Monoclinic Cs4ReN3 from first principles

Cs4ReN3 was built from Na4ReN3 (Cc) by replacing Na by Cs.

The geometry is from HSE06 (our DFT code, 420 eV cutoff) under symmetry constraints. Single-point runs followed with r2SCAN+SOC (our DFT code). Values from r2SCAN (our DFT code) follow a separate relaxation.

Computing times, on virtual CPUs of a shared Intel Xeon server
Method | k-points | One run
HSE06 (our DFT code) | 3×3×2 | 4.9 min on 2 CPUs
r2SCAN (our DFT code) | 5×5×3 | 3.2 min on 4 CPUs
SCAN+rVV10 (VASP) | 5×5×3 | not given
r2SCAN+SOC (our DFT code) | 5×5×3 | 6.3 min on 4 CPUs
HSE12s (our DFT code) | 3×3×2 | 6.5 min on 2 CPUs
One run is the wall time to compute the 16-atom cell from scratch, at fixed geometry with those k-points, plus any analysis of its bands, orbitals and charges, which differs between methods. Semilocal runs correct the energies, forces and stresses of HSE06 (our DFT code) and HSE12s (our DFT code) for a coarse k-mesh, and a single run's time leaves them out.

An atom moved by 1.1 Å as the cell relaxed, so its bonds may not be those that it was built with. The HSE06 k-mesh is coarse, which can put its gap about 0.05 eV off.

The crystal is monoclinic (C2/c). Its primitive cell in fractional coordinates:
a, b, c = 7.588, 7.588, 11.591 Å; α, β, γ = 117.79°, 117.79°, 57.31°
N 0.5504 0.5227 0.863
N 0.5227 0.5504 0.363
N 0.2746 0.2468 0.707
N 0.2468 0.2746 0.207
N 0.0438 0.7535 0.785
N 0.7535 0.0438 0.285
Cs 0.8205 0.152 0.9882
Cs 0.152 0.8205 0.4882
Cs 0.7609 0.4784 0.6713
Cs 0.4784 0.7609 0.1713
Cs 0.0364 0.3189 0.3986
Cs 0.3189 0.0364 0.8986
Cs 0.9768 0.6453 0.0818
Cs 0.6453 0.9768 0.5818
Re 0.2902 0.5071 0.785
Re 0.5071 0.2902 0.285

Re has 3 N at 1.79 Å.

Band gap (eV): HSE06 gives 2.74, r2SCAN gives 2.32, r2SCAN+SOC gives 2.26
Formation energy (eV/atom): HSE06 gives −0.167, r2SCAN gives −0.352
Volume per atom (Å³): HSE06 gives 29.74, r2SCAN gives 29.47
Harmonic-mean hole mass (m_e): r2SCAN gives 5.48
Highest TO phonon at Γ (cm⁻¹): HSE06 gives 964, r2SCAN gives 941

In HSE06 the gap is indirect.

At 0 K, HSE06 finds a vibration that is very soft or unstable.